Relaxed structures: InB2AlP4

A uniaxial stress strained InB2AlP4 along [001]. Positive strain is tensile. Indices refer to the conventional cell of the ordered crystal (Amm2). On the tetragonal axes of the simpler crystal in which Al and In aren't told apart, [001] is of the type <001>. The atoms and the rest of the lattice relaxed, so that the only stress is the imposed one.

InB2AlP4 (Amm2), relaxed in PBEsol (our DFT code):
{"group": "Amm2", "cell": {"a": 3.514, "b": 7.029, "c": 21.488}, "sites": [["Al", "2b", 0.5, 0, 0.1232], ["Al", "2b", 0.5, 0, 0.3764], ["B", "4d", 0, 0.2436, 0.2501], ["B", "4d", 0, 0.2489, 0], ["In", "2b", 0.5, 0, 0.6268], ["In", "2b", 0.5, 0, 0.8731], ["P", "2a", 0, 0, 0.1954], ["P", "2a", 0, 0, 0.4485], ["P", "2a", 0, 0, 0.7061], ["P", "2a", 0, 0, 0.9526], ["P", "4e", 0.5, 0.2334, 0.2995], ["P", "4e", 0.5, 0.2429, 0.0494]]}

InB2AlP4 (Amm2), relaxed in PBE (CP2K):
{"group": "Amm2", "cell": {"a": 3.553, "b": 7.11, "c": 21.643}, "sites": [["Al", "2b", 0.5, 0, 0.123], ["Al", "2b", 0.5, 0, 0.3763], ["B", "4d", 0, 0.2432, 0.2501], ["B", "4d", 0, 0.2482, 0], ["In", "2b", 0.5, 0, 0.6269], ["In", "2b", 0.5, 0, 0.873], ["P", "2a", 0, 0, 0.1947], ["P", "2a", 0, 0, 0.448], ["P", "2a", 0, 0, 0.7064], ["P", "2a", 0, 0, 0.9527], ["P", "4e", 0.5, 0.2325, 0.2997], ["P", "4e", 0.5, 0.2423, 0.0496]]}

InB2AlP4 (Amm2), -1% uniaxial strain along [001], relaxed in PBEsol (our DFT code):
{"group": "Amm2", "cell": {"a": 3.525, "b": 7.051, "c": 21.271}, "sites": [["Al", "2b", 0.5, 0, 0.1232], ["Al", "2b", 0.5, 0, 0.3765], ["B", "4d", 0, 0.2433, 0.2501], ["B", "4d", 0, 0.2488, 0], ["In", "2b", 0.5, 0, 0.6268], ["In", "2b", 0.5, 0, 0.873], ["P", "2a", 0, 0, 0.1953], ["P", "2a", 0, 0, 0.4485], ["P", "2a", 0, 0, 0.7062], ["P", "2a", 0, 0, 0.9525], ["P", "4e", 0.5, 0.2332, 0.2995], ["P", "4e", 0.5, 0.2428, 0.0494]]}

InB2AlP4 (Amm2), -1% uniaxial strain along [001], relaxed in PBE (CP2K):
{"group": "Amm2", "cell": {"a": 3.563, "b": 7.133, "c": 21.422}, "sites": [["Al", "2b", 0.5, 0, 0.1231], ["Al", "2b", 0.5, 0, 0.3764], ["B", "4d", 0, 0.243, 0.2501], ["B", "4d", 0, 0.2481, 0], ["In", "2b", 0.5, 0, 0.6268], ["In", "2b", 0.5, 0, 0.8729], ["P", "2a", 0, 0, 0.1947], ["P", "2a", 0, 0, 0.448], ["P", "2a", 0, 0, 0.7065], ["P", "2a", 0, 0, 0.9526], ["P", "4e", 0.5, 0.2324, 0.2997], ["P", "4e", 0.5, 0.2422, 0.0496]]}

InB2AlP4 (Amm2), +1% uniaxial strain along [001], relaxed in PBEsol (our DFT code):
{"group": "Amm2", "cell": {"a": 3.503, "b": 7.008, "c": 21.7}, "sites": [["Al", "2b", 0.5, 0, 0.1232], ["Al", "2b", 0.5, 0, 0.3763], ["B", "4d", 0, 0.2437, 0.2501], ["B", "4d", 0, 0.249, 0], ["In", "2b", 0.5, 0, 0.6268], ["In", "2b", 0.5, 0, 0.8732], ["P", "2a", 0, 0, 0.1955], ["P", "2a", 0, 0, 0.4484], ["P", "2a", 0, 0, 0.7061], ["P", "2a", 0, 0, 0.9527], ["P", "4e", 0.5, 0.2335, 0.2994], ["P", "4e", 0.5, 0.2429, 0.0494]]}

InB2AlP4 (Amm2), +1% uniaxial strain along [001], relaxed in PBE (CP2K):
{"group": "Amm2", "cell": {"a": 3.543, "b": 7.09, "c": 21.855}, "sites": [["Al", "2b", 0.5, 0, 0.123], ["Al", "2b", 0.5, 0, 0.3762], ["B", "4d", 0, 0.2435, 0.2501], ["B", "4d", 0, 0.2483, 0], ["In", "2b", 0.5, 0, 0.6269], ["In", "2b", 0.5, 0, 0.8732], ["P", "2a", 0, 0, 0.1948], ["P", "2a", 0, 0, 0.4479], ["P", "2a", 0, 0, 0.7064], ["P", "2a", 0, 0, 0.9528], ["P", "4e", 0.5, 0.2327, 0.2997], ["P", "4e", 0.5, 0.2424, 0.0496]]}

InB2AlP4 (Amm2), +2% uniaxial strain along [001], relaxed in PBEsol (our DFT code):
{"group": "Amm2", "cell": {"a": 3.494, "b": 6.987, "c": 21.915}, "sites": [["Al", "2b", 0.5, 0, 0.1232], ["Al", "2b", 0.5, 0, 0.3761], ["B", "4d", 0, 0.244, 0.2501], ["B", "4d", 0, 0.2491, 0], ["In", "2b", 0.5, 0, 0.6268], ["In", "2b", 0.5, 0, 0.8734], ["P", "2a", 0, 0, 0.1956], ["P", "2a", 0, 0, 0.4484], ["P", "2a", 0, 0, 0.706], ["P", "2a", 0, 0, 0.9528], ["P", "4e", 0.5, 0.2337, 0.2994], ["P", "4e", 0.5, 0.243, 0.0493]]}

InB2AlP4 (Amm2), +2% uniaxial strain along [001], relaxed in r2SCAN (our DFT code):
{"group": "Amm2", "cell": {"a": 3.519, "b": 7.041, "c": 21.955}, "sites": [["Al", "2b", 0.5, 0, 0.1231], ["Al", "2b", 0.5, 0, 0.376], ["B", "4d", 0, 0.244, 0.2502], ["B", "4d", 0, 0.2482, 0], ["In", "2b", 0.5, 0, 0.6268], ["In", "2b", 0.5, 0, 0.8734], ["P", "2a", 0, 0, 0.1949], ["P", "2a", 0, 0, 0.4477], ["P", "2a", 0, 0, 0.7057], ["P", "2a", 0, 0, 0.9524], ["P", "4e", 0.5, 0.2339, 0.2999], ["P", "4e", 0.5, 0.2429, 0.0499]]}

InB2AlP4 (Amm2), +2% uniaxial strain along [001], relaxed in PBE (CP2K):
{"group": "Amm2", "cell": {"a": 3.534, "b": 7.071, "c": 22.071}, "sites": [["Al", "2b", 0.5, 0, 0.123], ["Al", "2b", 0.5, 0, 0.3761], ["B", "4d", 0, 0.2437, 0.2502], ["B", "4d", 0, 0.2484, 0], ["In", "2b", 0.5, 0, 0.6269], ["In", "2b", 0.5, 0, 0.8733], ["P", "2a", 0, 0, 0.1949], ["P", "2a", 0, 0, 0.4479], ["P", "2a", 0, 0, 0.7063], ["P", "2a", 0, 0, 0.9529], ["P", "4e", 0.5, 0.2329, 0.2996], ["P", "4e", 0.5, 0.2425, 0.0496]]}

InB2AlP4 (Amm2), +2% uniaxial strain along [001], other dimensions held, relaxed in PBEsol (our DFT code):
{"group": "Amm2", "cell": {"a": 3.515, "b": 7.032, "c": 21.915}, "sites": [["Al", "2b", 0.5, 0, 0.1232], ["Al", "2b", 0.5, 0, 0.3761], ["B", "4d", 0, 0.2441, 0.2501], ["B", "4d", 0, 0.2488, 0], ["In", "2b", 0.5, 0, 0.6267], ["In", "2b", 0.5, 0, 0.8734], ["P", "2a", 0, 0, 0.1955], ["P", "2a", 0, 0, 0.4483], ["P", "2a", 0, 0, 0.7059], ["P", "2a", 0, 0, 0.9527], ["P", "4e", 0.5, 0.234, 0.2995], ["P", "4e", 0.5, 0.243, 0.0494]]}

InB2AlP4 (Amm2), +2% uniaxial strain along [001], other dimensions held, relaxed in PBE (CP2K):
{"group": "Amm2", "cell": {"a": 3.553, "b": 7.111, "c": 22.071}, "sites": [["Al", "2b", 0.5, 0, 0.1231], ["Al", "2b", 0.5, 0, 0.3761], ["B", "4d", 0, 0.2438, 0.2502], ["B", "4d", 0, 0.2481, 0], ["In", "2b", 0.5, 0, 0.6268], ["In", "2b", 0.5, 0, 0.8733], ["P", "2a", 0, 0, 0.1949], ["P", "2a", 0, 0, 0.4478], ["P", "2a", 0, 0, 0.7062], ["P", "2a", 0, 0, 0.9528], ["P", "4e", 0.5, 0.233, 0.2997], ["P", "4e", 0.5, 0.2424, 0.0496]]}
